Relaxed structures: Nb2O5

Biaxial strain was applied to Nb2O5 in the (001) plane. Positive strain is tensile. The atoms and the rest of the lattice relaxed, so that the only stress is the imposed one.

Nb2O5 (C2/m), -2% biaxial strain in the (001) plane, relaxed in PBE (GPAW) (doubtful: the pseudopotential, basis or grid may have caused an error):
{"group": "C2/m", "cell": {"a": 12.645, "b": 3.758, "c": 4.112, "beta": 90.9}, "sites": [["Nb", "4i", 0.1466, 0, 0.0894], ["O", "2a", 0, 0, 0], ["O", "4i", 0.1472, 0, 0.5142], ["O", "4i", 0.1842, 0.5, 0.0051]]}

Nb2O5 (C2/m), -1% biaxial strain in the (001) plane, relaxed in PBE (GPAW) (doubtful: the pseudopotential, basis or grid may have caused an error):
{"group": "C2/m", "cell": {"a": 12.775, "b": 3.796, "c": 4.069, "beta": 90.76}, "sites": [["Nb", "4i", 0.1464, 0, 0.0799], ["O", "2a", 0, 0, 0], ["O", "4i", 0.1474, 0, 0.5106], ["O", "4i", 0.1844, 0.5, 0.0047]]}

Nb2O5 (C2/m), +1% biaxial strain in the (001) plane, relaxed in PBE (GPAW) (doubtful: the pseudopotential, basis or grid may have caused an error):
{"group": "C2/m", "cell": {"a": 13.033, "b": 3.873, "c": 4.01, "beta": 90.61}, "sites": [["Nb", "4i", 0.1461, 0, 0.0637], ["O", "2a", 0, 0, 0], ["O", "4i", 0.1479, 0, 0.5034], ["O", "4i", 0.1845, 0.5, 0.0035]]}

Nb2O5 (C2/m), +2% biaxial strain in the (001) plane, relaxed in PBE (GPAW) (doubtful: the pseudopotential, basis or grid may have caused an error):
{"group": "C2/m", "cell": {"a": 13.162, "b": 3.911, "c": 3.989, "beta": 90.58}, "sites": [["Nb", "4i", 0.146, 0, 0.0573], ["O", "2a", 0, 0, 0], ["O", "4i", 0.148, 0, 0.5003], ["O", "4i", 0.1846, 0.5, 0.0028]]}

Nb2O5 (C2/m), +2% biaxial strain in the (001) plane, other dimensions held, relaxed in PBE (GPAW) (doubtful: the pseudopotential, basis or grid may have caused an error):
{"group": "C2/m", "cell": {"a": 13.162, "b": 3.911, "c": 4.035, "beta": 90.68}, "sites": [["Nb", "4i", 0.146, 0, 0.0613], ["O", "2a", 0, 0, 0], ["O", "4i", 0.1478, 0, 0.4975], ["O", "4i", 0.1847, 0.5, 0.0031]]}
